Relaxed structures from a DFT study of Si on Al's site in AlAs (F-43m)

They can include metastable forms, forms that only their symmetry keeps from distorting, and reference structures, such as a clean host or a free molecule. Many lattices were held, and may come from another functional.

A supercell with the defect (31 Al, 32 As and 1 Si atoms, charge +1), relaxed in r2SCAN:
64
Lattice="0 11.3537 0 -11.3537 0 0 0 0 11.3537" pbc="T T T"
Al -5.676 0 0
Si 0 0 0
Al -2.84 2.84 0.03
Al -5.676 5.677 0
Al 0 5.677 0
Al -8.513 8.514 0.03
As -9.97 1.384 1.385
As -4.267 1.42 1.421
As -7.107 4.247 1.418
As -1.421 4.266 1.421
As -9.934 7.087 1.421
As -4.248 7.106 1.418
As -7.088 9.933 1.421
As -1.384 9.969 1.385
Al -2.84 0.031 2.84
Al -5.68 2.843 2.842
Al -0.03 2.841 2.84
Al -8.511 5.673 2.842
Al -2.842 5.681 2.842
Al -11.323 8.514 2.84
Al -5.673 8.512 2.842
Al -8.513 11.324 2.84
As -7.107 1.418 4.248
As -9.936 4.247 4.248
As -1.418 7.106 4.248
As -4.248 9.935 4.248
As -1.421 1.42 4.267
As -4.259 4.258 4.259
As -7.096 7.095 4.259
As -9.934 9.933 4.267
Al -5.676 0 5.677
Al 0 0 5.676
Al -8.511 2.843 5.673
Al -2.842 2.843 5.68
Al -5.677 5.677 5.676
Al 0 5.677 5.677
Al -8.511 8.512 5.68
Al -2.842 8.512 5.673
As -9.934 1.42 7.088
As -4.248 1.418 7.107
As -1.418 4.247 7.107
As -7.096 4.258 7.095
As -9.936 7.106 7.107
As -4.259 7.095 7.095
As -7.107 9.935 7.107
As -1.421 9.933 7.088
Al -8.513 0.031 8.513
Al -11.323 2.841 8.513
Al -5.673 2.843 8.511
Al -8.511 5.681 8.511
Al -2.842 5.674 8.511
Al -5.68 8.512 8.511
Al -0.03 8.514 8.513
Al -2.84 11.324 8.513
As -7.088 1.42 9.934
As -4.248 4.247 9.936
As -9.934 4.266 9.934
As -7.107 7.106 9.936
As -1.421 7.087 9.934
As -4.267 9.933 9.934
As -1.384 1.384 9.97
As -9.97 9.969 9.97
Al -8.513 2.841 11.323
Al -2.84 8.514 11.323

A supercell with the defect (107 Al, 108 As and 1 Si atoms, charge +1), relaxed in r2SCAN:
216
Lattice="0 17.0306 0 -17.0306 0 0 0 0 17.0306" pbc="T T T"
Al -11.341 0 0
Al -5.689 0 0
Si 0 0 0
Al -8.515 2.84 0
Al -2.84 2.84 0.032
Al -5.67 5.67 0.001
Al 0 5.689 0
Al -14.19 8.516 0
Al -8.515 8.515 0
Al -2.84 8.515 0
Al 0 11.341 0
Al -11.36 11.36 0.001
Al -14.191 14.191 0.033
Al -8.515 14.191 0
As -15.648 1.383 1.382
As -9.932 1.42 1.42
As -4.269 1.42 1.42
As -12.789 4.242 1.419
As -7.097 4.258 1.418
As -1.42 4.269 1.42
As -15.611 7.098 1.42
As -9.939 7.092 1.417
As -4.258 7.096 1.419
As -12.772 9.934 1.418
As -7.092 9.938 1.418
As -1.42 9.932 1.42
As -15.611 12.761 1.421
As -9.934 12.772 1.419
As -4.243 12.788 1.419
As -12.761 15.61 1.42
As -7.099 15.61 1.42
As -1.383 15.647 1.383
Al -8.515 0 2.84
Al -2.84 0.032 2.84
Al -11.353 2.836 2.836
Al -5.685 2.846 2.846
Al -0.032 2.84 2.84
Al -14.194 5.677 2.836
Al -8.517 5.678 2.838
Al -2.846 5.685 2.846
Al -11.353 8.514 2.838
Al -5.678 8.517 2.839
Al 0 8.515 2.84
Al -14.185 11.345 2.846
Al -8.514 11.353 2.839
Al -2.836 11.353 2.836
Al -16.999 14.19 2.84
Al -11.345 14.185 2.846
Al -5.678 14.194 2.836
Al -14.191 16.998 2.84
As -12.789 1.419 4.242
As -15.612 4.242 4.242
As -1.42 12.788 4.243
As -4.243 15.611 4.243
As -7.097 1.418 4.258
As -1.421 1.42 4.27
As -9.937 4.255 4.256
As -4.26 4.259 4.26
As -12.775 7.093 4.256
As -7.097 7.096 4.257
As -1.419 7.096 4.258
As -15.612 9.934 4.258
As -9.934 9.934 4.257
As -4.256 9.937 4.256
As -12.771 12.771 4.26
As -7.094 12.774 4.256
As -15.611 15.61 4.27
As -9.934 15.612 4.258
Al -11.36 -0.001 5.67
Al -5.671 0.002 5.671
Al 0 0 5.689
Al -14.194 2.836 5.677
Al -8.517 2.839 5.678
Al -2.846 2.846 5.685
Al -11.354 5.677 5.676
Al -5.68 5.68 5.68
Al -0.001 5.67 5.67
Al -14.192 8.514 5.678
Al -8.515 8.515 5.677
Al -2.838 8.517 5.678
Al -17.029 11.36 5.671
Al -11.351 11.351 5.68
Al -5.677 11.354 5.677
Al -14.185 14.185 5.685
Al -8.514 14.192 5.678
Al -2.836 14.194 5.678
As -15.611 1.42 7.098
As -9.939 1.417 7.092
As -4.258 1.418 7.097
As -12.775 4.256 7.093
As -7.097 4.257 7.097
As -1.418 4.258 7.097
As -15.613 7.092 7.092
As -9.935 7.095 7.096
As -4.257 7.096 7.097
As -12.774 9.934 7.097
As -7.096 9.935 7.096
As -1.418 9.939 7.092
As -15.612 12.772 7.097
As -9.934 12.774 7.097
As -4.256 12.774 7.094
As -12.772 15.612 7.097
As -7.092 15.613 7.092
As -1.42 15.61 7.099
Al -14.19 0 8.515
Al -8.515 0.001 8.515
Al -2.84 0 8.515
Al -11.352 2.839 8.513
Al -5.678 2.839 8.517
Al 0 2.84 8.515
Al -14.192 5.678 8.513
Al -8.515 5.678 8.515
Al -2.838 5.678 8.517
Al -11.353 8.516 8.515
Al -5.677 8.515 8.515
Al 0 8.515 8.515
Al -14.192 11.353 8.517
Al -8.515 11.353 8.515
Al -2.838 11.353 8.514
Al -11.353 14.192 8.517
Al -5.678 14.192 8.514
Al 0 14.191 8.515
As -12.772 1.418 9.934
As -7.092 1.417 9.939
As -1.42 1.42 9.932
As -15.612 4.258 9.934
As -9.934 4.257 9.934
As -4.256 4.256 9.937
As -12.774 7.097 9.934
As -7.096 7.095 9.935
As -1.417 7.092 9.939
As -15.613 9.939 9.939
As -9.935 9.935 9.935
As -4.257 9.934 9.934
As -12.775 12.775 9.937
As -7.097 12.774 9.934
As -1.419 12.772 9.934
As -15.611 15.611 9.932
As -9.939 15.613 9.939
As -4.258 15.612 9.934
Al 0 0 11.341
Al -14.184 2.846 11.345
Al -2.846 14.185 11.345
Al -11.36 0.002 11.36
Al -5.67 -0.001 11.36
Al -8.513 2.839 11.352
Al -2.836 2.836 11.353
Al -17.028 5.671 11.36
Al -11.35 5.68 11.35
Al -5.676 5.677 11.354
Al -14.192 8.517 11.352
Al -8.515 8.516 11.353
Al -2.838 8.514 11.353
Al -11.354 11.354 11.354
Al -5.68 11.351 11.351
Al -0.001 11.36 11.36
Al -14.194 14.195 11.353
Al -8.517 14.192 11.353
As -15.61 1.421 12.761
As -9.934 1.418 12.772
As -4.242 1.419 12.789
As -1.419 4.242 12.789
As -12.771 4.26 12.771
As -7.093 4.256 12.775
As -15.612 7.097 12.772
As -9.934 7.097 12.774
As -4.256 7.093 12.775
As -12.775 9.937 12.775
As -7.097 9.934 12.774
As -1.418 9.934 12.772
As -15.612 12.789 12.789
As -9.937 12.775 12.775
As -4.26 12.771 12.771
As -12.789 15.612 12.789
As -7.097 15.612 12.772
As -1.42 15.61 12.761
Al -14.19 0.033 14.19
Al -8.515 0 14.19
Al -16.997 2.84 14.19
Al -11.345 2.846 14.184
Al -5.677 2.836 14.194
Al -14.184 5.686 14.184
Al -8.513 5.678 14.192
Al -2.836 5.677 14.194
Al -11.352 8.517 14.192
Al -5.678 8.514 14.192
Al 0 8.516 14.19
Al -2.846 11.345 14.185
Al -14.194 11.354 14.194
Al -8.517 11.353 14.192
Al -11.353 14.195 14.194
Al -5.685 14.185 14.185
Al -0.032 14.191 14.191
Al -2.84 16.998 14.191
As -12.761 1.421 15.61
As -7.098 1.42 15.611
As -1.382 1.383 15.648
As -4.242 4.242 15.612
As -15.61 4.27 15.61
As -9.934 4.258 15.612
As -12.772 7.097 15.612
As -7.092 7.092 15.613
As -1.42 7.098 15.611
As -15.611 9.932 15.611
As -9.939 9.939 15.613
As -4.258 9.934 15.612
As -12.789 12.789 15.612
As -7.097 12.772 15.612
As -1.421 12.761 15.611
As -15.648 15.649 15.648
As -9.932 15.611 15.611
As -4.27 15.61 15.611
Al -14.19 2.84 16.997
Al -11.36 5.671 17.028
Al -5.671 11.36 17.029
Al -2.84 14.19 16.999

A supercell with the defect (31 Al, 32 As and 1 Si atoms, charge +1), relaxed in HSE06 with r2SCAN's correction to the forces for the k-mesh:
64
Lattice="0 11.3524 0 -11.3524 0 0 0 0 11.3524" pbc="T T T"
Al -5.676 0 -0.001
Si 0.001 0.001 -0.001
Al -2.839 2.84 0.03
Al -5.676 5.677 0
Al 0 5.676 -0.001
Al -8.513 8.514 0.03
As -9.971 1.381 1.383
As -4.267 1.42 1.421
As -7.106 4.246 1.418
As -1.421 4.266 1.421
As -9.933 7.085 1.421
As -4.247 7.106 1.418
As -7.087 9.932 1.421
As -1.382 9.971 1.382
Al -2.838 0.031 2.838
Al -5.68 2.842 2.842
Al -0.03 2.84 2.839
Al -8.51 5.673 2.842
Al -2.842 5.681 2.842
Al -11.322 8.514 2.838
Al -5.672 8.511 2.842
Al -8.513 11.323 2.839
As -7.106 1.417 4.247
As -9.935 4.246 4.247
As -1.418 7.106 4.247
As -4.247 9.935 4.247
As -1.421 1.42 4.267
As -4.259 4.258 4.259
As -7.095 7.094 4.259
As -9.933 9.932 4.267
Al -5.676 0 5.676
Al 0 0 5.676
Al -8.51 2.842 5.672
Al -2.842 2.843 5.68
Al -5.676 5.677 5.676
Al 0 5.677 5.676
Al -8.51 8.511 5.68
Al -2.842 8.511 5.672
As -9.933 1.42 7.087
As -4.247 1.417 7.106
As -1.418 4.246 7.106
As -7.095 4.258 7.095
As -9.935 7.105 7.106
As -4.259 7.094 7.094
As -7.107 9.934 7.107
As -1.421 9.932 7.087
Al -8.513 0.03 8.513
Al -11.322 2.839 8.513
Al -5.672 2.842 8.51
Al -8.51 5.68 8.51
Al -2.842 5.673 8.51
Al -5.68 8.511 8.51
Al -0.03 8.514 8.513
Al -2.839 11.323 8.513
As -7.087 1.42 9.933
As -4.247 4.246 9.935
As -9.933 4.265 9.933
As -7.106 7.105 9.935
As -1.421 7.086 9.933
As -4.267 9.932 9.933
As -1.383 1.381 9.971
As -9.971 9.97 9.971
Al -8.513 2.839 11.322
Al -2.838 8.514 11.322

A supercell with the defect (31 Al, 32 As and 1 Si atoms, charge +1), relaxed in PBEsol with r2SCAN's correction to the forces for the k-mesh:
64
Lattice="0 11.3638 0 -11.3638 0 0 0 0 11.3638" pbc="T T T"
Al -5.682 0.001 -0.001
Si 0 0 0
Al -2.841 2.842 0.03
Al -5.681 5.682 -0.001
Al 0 5.682 -0.001
Al -8.522 8.523 0.03
As -9.979 1.385 1.386
As -4.272 1.421 1.422
As -7.114 4.25 1.42
As -1.422 4.271 1.422
As -9.943 7.092 1.422
As -4.251 7.112 1.42
As -7.093 9.942 1.422
As -1.386 9.978 1.386
Al -2.841 0.03 2.841
Al -5.685 2.845 2.845
Al -0.03 2.842 2.841
Al -8.518 5.678 2.845
Al -2.845 5.686 2.845
Al -11.334 8.522 2.841
Al -5.678 8.519 2.845
Al -8.522 11.334 2.841
As -7.114 1.419 4.251
As -1.422 1.421 4.272
As -9.945 4.25 4.251
As -4.263 4.262 4.263
As -7.102 7.101 4.263
As -1.42 7.112 4.252
As -9.943 9.941 4.272
As -4.251 9.944 4.252
Al -5.681 0.001 5.682
Al 0.001 0 5.682
Al -8.518 2.846 5.677
Al -2.845 2.846 5.685
Al -5.681 5.683 5.681
Al 0.001 5.682 5.682
Al -8.518 8.519 5.685
Al -2.845 8.519 5.678
As -9.942 1.422 7.093
As -4.251 1.419 7.114
As -7.102 4.262 7.102
As -1.42 4.25 7.114
As -9.945 7.113 7.114
As -4.263 7.101 7.102
As -7.114 9.944 7.114
As -1.422 9.942 7.093
Al -8.522 0.031 8.522
Al -11.333 2.842 8.522
Al -5.677 2.846 8.518
Al -8.518 5.687 8.518
Al -2.845 5.679 8.518
Al -5.685 8.519 8.518
Al -0.03 8.523 8.522
Al -2.841 11.334 8.522
As -7.093 1.422 9.942
As -9.942 4.271 9.942
As -4.251 4.25 9.945
As -7.114 7.113 9.945
As -1.422 7.092 9.943
As -4.272 9.941 9.943
As -1.386 1.385 9.979
As -9.979 9.978 9.979
Al -8.522 2.842 11.333
Al -2.841 8.523 11.333
